Hf3Co2Si2Ge (Cmc21)

Hf3Co2Si2Ge was modelled from Hf3Co2Si3 (Cmcm) by replacing 33.3% of the Si by Ge in an ordered pattern.

We optimised the atoms and lattice with plane-wave r2SCAN, keeping the symmetry. For comparison we relaxed it with the hybrid HSE06, PBEsol and the machine-learned potential SevenNet-0.

Computing times, on virtual CPUs of a shared AMD EPYC server
Method | k-points | One run
r2SCAN | 9×9×3 | 3.7 min on 2 CPUs
PBEsol | 9×9×3 | 2.2 min on 2 CPUs
r2SCAN (second run) | 9×9×3 | 2.1 min on 2 CPUs
HSE06 | 9×9×3 | 2.7 min on 16 CPUs
SevenNet-0 | n/a | under 1 s on 1 CPU
One run is the wall time to compute the 16-atom cell from scratch, at fixed geometry with those k-points, plus any analysis of its bands, orbitals and charges, which differs between methods.

The properties listed below are for a state with no moment on Co. HSE06 tends to make a metal's bands too wide and its moments too large, so a GGA is often nearer to measurement. The density of states is a broadened average over interpolated bands, and can be 20% or more from the value at the Fermi level itself.

data_Hf3Co2Si2Ge
_symmetry_space_group_name_H-M 'Cmc21'
_symmetry_Int_Tables_number 36
_cell_length_a 3.824
_cell_length_b 9.962
_cell_length_c 12.808
_cell_angle_alpha 90
_cell_angle_beta 90
_cell_angle_gamma 90
loop_
_atom_site_label
_atom_site_fract_x
_atom_site_fract_y
_atom_site_fract_z
Si1 0 0.164 0.2488
Ge1 0 0.1074 0.9579
Si2 0 0.1151 0.5434
Co1 0 0.2733 0.4155
Co2 0 0.2806 0.0844
Hf1 0 0.1366 0.7493
Hf2 0 0.579 0.3827
Hf3 0 0.5728 0.1179

At 0 K, SevenNet-0 finds no imaginary vibration in a supercell of 64 atoms. Its r2SCAN energy of mixing from Hf3Co2Si3 and Hf3Co2Ge3 in the Cmcm structure is +18 meV/atom.

Method | Formation energy (eV/atom) | Volume per atom (Å³) | Bulk modulus (GPa) | Density of states within 0.4 eV of E_F (states/eV per atom)
r2SCAN | −0.735 | 15.25 | n/a | 0.69
HSE06 | −0.657 | 15.25 | n/a | 0.47
PBEsol | −0.833 | 15.05 | n/a | 0.74
SevenNet-0 | −0.800 | 15.54 | 166 | n/a

It has no band gap in r2SCAN, and the states at the Fermi level are mainly Co d and Hf d. It has none in HSE06 either.